Relaxed structures: SrCaHgF6

In SrCaHgF6, every Sr atom was replaced by Mg, Zn, Cd or Ba. Each began in the structure of SrCaHgF6, and the atoms and the lattice relaxed within its symmetry.

SrCaHgF6 (Imm2), relaxed in TM (VASP):
{"group": "Imm2", "cell": {"a": 3.962, "b": 5.613, "c": 11.863}, "sites": [["Ca", "2a", 0, 0, 0.3343], ["F", "4d", 0, 0.2387, 0.1696], ["F", "4d", 0, 0.2505, 0.4943], ["F", "4d", 0, 0.2611, 0.8362], ["Hg", "2a", 0, 0, 0.9983], ["Sr", "2a", 0, 0, 0.6672]]}

CaMgHgF6 (Imm2), unstable to distortion according to a learned potential, relaxed in PBEsol (our DFT code):
{"group": "Imm2", "cell": {"a": 3.799, "b": 5.351, "c": 11.098}, "sites": [["Ca", "2a", 0, 0, 0.3301], ["F", "4d", 0, 0.2322, 0.5096], ["F", "4d", 0, 0.244, 0.8214], ["F", "4d", 0, 0.2721, 0.1689], ["Hg", "2a", 0, 0, 0.0025], ["Mg", "2a", 0, 0, 0.6676]]}

CaMgHgF6 (Imm2), unstable to distortion according to a learned potential, relaxed in TM (VASP):
{"group": "Imm2", "cell": {"a": 3.8, "b": 5.372, "c": 11.092}, "sites": [["Ca", "2a", 0, 0, 0.3301], ["F", "4d", 0, 0.2308, 0.5108], ["F", "4d", 0, 0.2428, 0.8203], ["F", "4d", 0, 0.275, 0.1688], ["Hg", "2a", 0, 0, 0.0026], ["Mg", "2a", 0, 0, 0.6675]]}

CaZnHgF6 (Imm2), unstable to distortion according to a learned potential, relaxed in PBEsol (our DFT code):
{"group": "Imm2", "cell": {"a": 3.827, "b": 5.353, "c": 11.071}, "sites": [["Ca", "2a", 0, 0, 0.3301], ["F", "4d", 0, 0.2333, 0.509], ["F", "4d", 0, 0.2452, 0.8219], ["F", "4d", 0, 0.2704, 0.169], ["Hg", "2a", 0, 0, 0.0027], ["Zn", "2a", 0, 0, 0.6673]]}

CaZnHgF6 (Imm2), unstable to distortion according to a learned potential, relaxed in TM (VASP):
{"group": "Imm2", "cell": {"a": 3.804, "b": 5.381, "c": 11.176}, "sites": [["Ca", "2a", 0, 0, 0.33], ["F", "4d", 0, 0.2323, 0.5086], ["F", "4d", 0, 0.2447, 0.822], ["F", "4d", 0, 0.2724, 0.1688], ["Hg", "2a", 0, 0, 0.0026], ["Zn", "2a", 0, 0, 0.6685]]}

CaCdHgF6 (Imm2), relaxed in PBEsol (our DFT code):
{"group": "Imm2", "cell": {"a": 3.847, "b": 5.458, "c": 11.58}, "sites": [["Ca", "2a", 0, 0, 0.3322], ["Cd", "2a", 0, 0, 0.6674], ["F", "4d", 0, 0.2417, 0.5004], ["F", "4d", 0, 0.2533, 0.8303], ["F", "4d", 0, 0.2543, 0.1693], ["Hg", "2a", 0, 0, 0.0004]]}

CaCdHgF6 (Imm2), relaxed in TM (VASP):
{"group": "Imm2", "cell": {"a": 3.861, "b": 5.481, "c": 11.624}, "sites": [["Ca", "2a", 0, 0, 0.3322], ["Cd", "2a", 0, 0, 0.6673], ["F", "4d", 0, 0.2412, 0.5004], ["F", "4d", 0, 0.2531, 0.8302], ["F", "4d", 0, 0.2546, 0.1693], ["Hg", "2a", 0, 0, 0.0005]]}

BaCaHgF6 (Imm2), relaxed in PBEsol (our DFT code):
{"group": "Imm2", "cell": {"a": 4.06, "b": 5.755, "c": 11.937}, "sites": [["Ba", "2a", 0, 0, 0.667], ["Ca", "2a", 0, 0, 0.3361], ["F", "4d", 0, 0.2238, 0.17], ["F", "4d", 0, 0.2601, 0.488], ["F", "4d", 0, 0.2698, 0.8424], ["Hg", "2a", 0, 0, 0.9959]]}

BaCaHgF6 (Imm2), relaxed in TM (VASP):
{"group": "Imm2", "cell": {"a": 4.064, "b": 5.791, "c": 11.978}, "sites": [["Ba", "2a", 0, 0, 0.6671], ["Ca", "2a", 0, 0, 0.336], ["F", "4d", 0, 0.2231, 0.1699], ["F", "4d", 0, 0.261, 0.4882], ["F", "4d", 0, 0.271, 0.8423], ["Hg", "2a", 0, 0, 0.9962]]}

CaCdHgF6 (Imm2), held on the lattice of SrCaHgF6, relaxed in r2SCAN (our DFT code):
{"group": "Imm2", "cell": {"a": 3.961, "b": 5.605, "c": 11.845}, "sites": [["Ca", "2a", 0, 0, 0.3322], ["Cd", "2a", 0, 0, 0.6672], ["F", "4d", 0, 0.2431, 0.5011], ["F", "4d", 0, 0.2517, 0.8302], ["F", "4d", 0, 0.2549, 0.1686], ["Hg", "2a", 0, 0, 0.0007]]}

CaCdHgF6 (Imm2), held on the lattice of SrCaHgF6, relaxed in PBEsol (our DFT code):
{"group": "Imm2", "cell": {"a": 3.947, "b": 5.585, "c": 11.812}, "sites": [["Ca", "2a", 0, 0, 0.3322], ["Cd", "2a", 0, 0, 0.6672], ["F", "4d", 0, 0.2428, 0.5008], ["F", "4d", 0, 0.2525, 0.8302], ["F", "4d", 0, 0.2545, 0.1689], ["Hg", "2a", 0, 0, 0.0007]]}

CaCdHgF6 (Imm2), held on the lattice of SrCaHgF6, relaxed in TM (VASP):
{"group": "Imm2", "cell": {"a": 3.962, "b": 5.613, "c": 11.863}, "sites": [["Ca", "2a", 0, 0, 0.3322], ["Cd", "2a", 0, 0, 0.6672], ["F", "4d", 0, 0.2424, 0.5009], ["F", "4d", 0, 0.2524, 0.8302], ["F", "4d", 0, 0.2551, 0.1689], ["Hg", "2a", 0, 0, 0.0007]]}
